Relaxed structures: ScVMo2

In ScVMo2, every Sc atom was replaced by Zr, Lu or Hf. Each began in the structure of ScVMo2, and the atoms and the lattice relaxed within its symmetry.

LuVMo2 (P2/m), relaxed in PBEsol (doubtful):
{"group": "P2/m", "cell": {"a": 2.846, "b": 4.25, "c": 5.544, "beta": 99.47}, "sites": [["Lu", "1f", 0, 0.5, 0.5], ["Mo", "2m", 0.2709, 0, 0.2247], ["V", "1e", 0.5, 0.5, 0]]}

LuVMo2 (P2/m), held on the lattice of ScVMo2, relaxed in PBEsol:
{"group": "P2/m", "cell": {"a": 2.765, "b": 4.286, "c": 5.345, "beta": 98.52}, "sites": [["Lu", "1f", 0, 0.5, 0.5], ["Mo", "2m", 0.2665, 0, 0.2334], ["V", "1e", 0.5, 0.5, 0]]}
